Relaxed structures: Mn2Pd3Ag3

A uniaxial stress strained Mn2Pd3Ag3 along [001]. Positive strain is tensile. The atoms and the rest of the lattice relaxed, so that the only stress is the imposed one.

Mn2Pd3Ag3 (I4mm), -1.5% uniaxial strain along [001], spin-polarized, relaxed in PBE (Quantum ESPRESSO):
{"group": "I4mm", "cell": {"a": 4.021, "c": 15.859}, "sites": [["Ag", "2a", 0, 0, 0.3775], ["Ag", "4b", 0, 0.5, 0.2488], ["Mn", "2a", 0, 0, 0.1167], ["Mn", "2a", 0, 0, 0.8856], ["Pd", "2a", 0, 0, 0.6219], ["Pd", "4b", 0, 0.5, 0.0004]]}

Mn2Pd3Ag3 (I4mm), -0.75% uniaxial strain along [001], spin-polarized, relaxed in PBE (Quantum ESPRESSO):
{"group": "I4mm", "cell": {"a": 4.009, "c": 15.98}, "sites": [["Ag", "2a", 0, 0, 0.3775], ["Ag", "4b", 0, 0.5, 0.2487], ["Mn", "2a", 0, 0, 0.1167], ["Mn", "2a", 0, 0, 0.8858], ["Pd", "2a", 0, 0, 0.6218], ["Pd", "4b", 0, 0.5, 0.0004]]}

Mn2Pd3Ag3 (I4mm), +0.75% uniaxial strain along [001], spin-polarized, relaxed in PBE (Quantum ESPRESSO):
{"group": "I4mm", "cell": {"a": 3.986, "c": 16.221}, "sites": [["Ag", "2a", 0, 0, 0.3776], ["Ag", "4b", 0, 0.5, 0.2487], ["Mn", "2a", 0, 0, 0.1166], ["Mn", "2a", 0, 0, 0.8862], ["Pd", "2a", 0, 0, 0.6216], ["Pd", "4b", 0, 0.5, 0.0004]]}

Mn2Pd3Ag3 (I4mm), +1.5% uniaxial strain along [001], spin-polarized, relaxed in PBE (Quantum ESPRESSO):
{"group": "I4mm", "cell": {"a": 3.976, "c": 16.342}, "sites": [["Ag", "2a", 0, 0, 0.3776], ["Ag", "4b", 0, 0.5, 0.2486], ["Mn", "2a", 0, 0, 0.1165], ["Mn", "2a", 0, 0, 0.8864], ["Pd", "2a", 0, 0, 0.6215], ["Pd", "4b", 0, 0.5, 0.0004]]}

Mn2Pd3Ag3 (I4mm), +1.5% uniaxial strain along [001], other dimensions held, spin-polarized, relaxed in PBE (Quantum ESPRESSO):
{"group": "I4mm", "cell": {"a": 3.997, "c": 16.342}, "sites": [["Ag", "2a", 0, 0, 0.3777], ["Ag", "4b", 0, 0.5, 0.2485], ["Mn", "2a", 0, 0, 0.1162], ["Mn", "2a", 0, 0, 0.8868], ["Pd", "2a", 0, 0, 0.6214], ["Pd", "4b", 0, 0.5, 0.0004]]}
